Crystal record: NaSbS (P21/m)

This crystal was built from LiSbS (P21/m) by replacing Li by Na.

Method
Structure relaxed by r2SCAN in the program VASP. Also run on that structure: the hybrid HSE06 (VASP). Relaxed separately: PBEsol (VASP) and the machine-learned potential MACE-MPA-0.

Computing times, on virtual CPUs of a shared Intel Xeon server
Method | k-points | One run
r2SCAN (VASP) | 5×5×3 | not given
r2SCAN (GPAW) | 5×5×3 | 3.6 min on 2 CPUs
PBEsol (VASP) | 5×5×3 | not given
rSCAN (GPAW) | 5×5×3 | 4 min on 2 CPUs
TASK (GPAW) | 5×5×3 | 3.4 min on 2 CPUs
HSE06 (VASP) | 3×3×2 | not given
HSE12s (VASP) | 3×3×2 | not given
MACE-MPA-0 | n/a | under 1 s on 1 CPU
One run is the wall time to compute the 6-atom cell from scratch, at fixed geometry with those k-points, plus any analysis of its bands, orbitals and charges, which differs between methods.

Spin-orbit coupling is left out of the properties listed below, though the crystal holds Sb. The formation energy's elemental references include the S8 molecule.

Structure
data_NaSbS
_symmetry_space_group_name_H-M 'P21/m'
_symmetry_Int_Tables_number 11
_cell_length_a 5.304
_cell_length_b 4.43
_cell_length_c 7.356
_cell_angle_alpha 90
_cell_angle_beta 93.49
_cell_angle_gamma 90
loop_
_atom_site_label
_atom_site_fract_x
_atom_site_fract_y
_atom_site_fract_z
Na1 0.2553 0.75 0.0627
S1 0.2385 0.25 0.8384
Sb1 0.1827 0.25 0.5102

Na has 4 S at 2.74 to 2.76 Å.

Stability
At 0 K, PBEsol finds no imaginary vibration at the zone centre.

Properties
Property | r2SCAN | HSE06 | PBEsol | MACE-MPA-0
Band gap (eV) | 0.03 | 0.18 | 0.00 | n/a
Formation energy (eV/atom) | −0.743 | n/a | −0.579 | −0.613
Volume per atom (Å³) | 28.76 | n/a | 28.19 | 29.67
Bulk modulus (GPa) | n/a | n/a | 20 | 19
Shear modulus (GPa) | n/a | n/a | 8 | 9
Debye temperature from elasticity (K) | n/a | n/a | 170 | 173
Highest TO phonon at Γ (cm⁻¹) | n/a | n/a | 365 | 343

The r2SCAN gap is so narrow that the bands may be crossed or inverted. TASK in the program GPAW disagrees on the band gap, giving 0.43 eV.